Relaxed structures: SnBi2Se4

The Sn and Bi atoms of SnBi2Se4 were arranged in different patterns on the sites that they share. All patterns used one cell of 14 atoms with 6 of these sites, and the atoms and the lattice relaxed.

SnBi2Se4 (F222), relaxed in PBEsol (VASP):
{"group": "F222", "cell": {"a": 8.284, "b": 8.29, "c": 11.605}, "sites": [["Bi", "4b", 0, 0, 0.5], ["Bi", "4d", 0.25, 0.25, 0.75], ["Se", "8g", 0, 0, 0.2499], ["Se", "8h", 0.25, 0.25, 0.0026], ["Sn", "4a", 0, 0, 0]]}

SnBi2Se4 (Fmmm), relaxed in PBEsol (VASP):
{"group": "Fmmm", "cell": {"a": 8.29, "b": 8.319, "c": 11.485}, "sites": [["Bi", "8f", 0.25, 0.25, 0.25], ["Se", "8e", 0.25, 0.25, 0], ["Se", "8i", 0, 0, 0.2437], ["Sn", "4b", 0, 0, 0.5]]}
